Relaxed structures: TiO2

One point defect at a time was put into TiO2: O vacancy; Ti vacancy. The perfect cell has 30 atoms. Its lattice was held, and the atoms relaxed.

A neutral O vacancy in TiO2 (I41/amd), 30-atom cell, spin-polarized, relaxed in r2SCAN (VASP):
29
Lattice="-5.6795 -1.8932 4.7954 5.6795 1.8932 4.7954 -1.8932 5.6795 4.7954" pbc="T T T"
O 0 0 1.99
Ti -0.015 1.883 2.438
O 0.024 1.852 4.394
O 3.802 1.95 4.38
Ti -1.829 1.913 4.817
Ti 1.939 1.891 4.787
O 1.893 3.786 5.147
O -2.022 0.032 5.191
O -1.988 3.781 5.2
O -5.685 1.874 6.812
O -1.888 1.912 6.812
O 1.882 1.885 6.766
O 1.904 5.687 6.766
Ti 1.893 3.786 7.142
Ti -1.901 0.009 7.172
Ti -1.878 3.797 7.234
O -3.776 -0.018 7.599
O 0 0 7.582
O -3.797 3.805 7.599
O 0.054 3.788 7.647
O 3.733 3.784 7.647
O -5.695 3.73 9.176
O -1.917 3.828 9.189
Ti 0 0 9.58
Ti -3.832 3.788 9.583
Ti -0.064 3.766 9.613
O 0.095 1.899 9.995
O 0.129 5.648 9.987
Ti 0.008 5.67 11.967

A neutral Ti vacancy in TiO2 (I41/amd), 30-atom cell, spin-polarized, relaxed in r2SCAN (VASP):
{"group": "I-4", "cell": {"a": 8.466, "c": 9.591}, "sites": [["O", "4e", 0, 0, 0.2923], ["O", "4f", 0, 0.5, 0.5072], ["O", "8g", 0.0928, 0.7968, 0.54], ["O", "8g", 0.0933, 0.791, 0.9641], ["O", "8g", 0.1045, 0.2965, 0.786], ["O", "8g", 0.1078, 0.2936, 0.2029], ["Ti", "2b", 0, 0, 0.5], ["Ti", "8g", 0.1021, 0.8, 0.7512], ["Ti", "8g", 0.1079, 0.2963, 0.0124]]}
